Crystal record: BaPdRhGe2 (I-4m2)

BaPdRhGe2 was derived from BaCoRhGe2 (I-4m2) by replacing Co by Pd.

We optimised the atoms and lattice with plane-wave r2SCAN in our DFT code, keeping the symmetry. For comparison we relaxed it with PBEsol (our DFT code).

Computing times, on virtual CPUs of a shared AMD EPYC server
Method | k-points | One run
r2SCAN (our DFT code) | 9×9×9 | 79 s on 1 CPU
PBEsol (our DFT code) | 9×9×9 | 56 s on 1 CPU
TPSS (VASP) | 9×9×9 | not given
HSE06 (our DFT code) | 7×7×7 | 71 s on 4 CPUs
One run is the wall time to compute the 5-atom cell from scratch, at fixed geometry with those k-points, plus any analysis of its bands, orbitals and charges, which differs between methods.

The plasma energy is the unscreened one, from the bands' slopes on the Fermi surface, which was sampled on a fine grid of its own, and not on the k-mesh. It is not the plasmon's energy, which is shifted by transitions between bands. Among metals that have been measured, Drude fits to optical data mostly come within 10% of such values for simple and noble metals. They are up to about 40% lower for transition metals and their compounds, and lower still for strongly correlated ones. The mean over directions is a root mean square, and can be far from the value in any one direction: here the values in the basal plane and along c differ by a factor of up to 1.6. The resistivity is only the part that phonons cause in a perfect, ordered crystal, by the Boltzmann equation with harmonic phonons and no thermal expansion. In tests, half of 74 compounds measured 1.1 to 2 times r2SCAN's value, or 1.2 to 2.1 times PBEsol's, in part from their defects. A quarter measured more, carbides often several times as much, and a few about a third less than was computed. The mean over directions is the inverse of the mean conductivity, and is near a polycrystal's value.

The crystal is tetragonal (I-4m2). Its primitive cell in extended XYZ format, in Å:
5
Lattice="-4.1288 0 0 0 4.1288 0 2.0644 -2.0644 -6.4623" pbc="T T T"
Pd 0 2.064 -3.231
Ge -2.064 2.064 -1.89
Ge 0 0 -4.572
Rh -2.064 0 -3.231
Ba 0 0 0

Formation energy (eV/atom): r2SCAN gives −0.720, PBEsol gives −0.692
Volume per atom (Å³): r2SCAN gives 22.03, PBEsol gives 20.99
Resistivity from phonons at 300 K (mean over directions), in μΩ cm: r2SCAN gives 49.9, PBEsol gives 43.4
Drude plasma energy (mean over directions), in eV: r2SCAN gives 3.52, PBEsol gives 3.78

It has no band gap in r2SCAN. It has none in HSE06 either. The machine-learned potential SevenNet-l3i5 has no result, as it relaxes the crystal to another structure.

At 0 K, r2SCAN finds no imaginary vibration in a supercell of 135 atoms.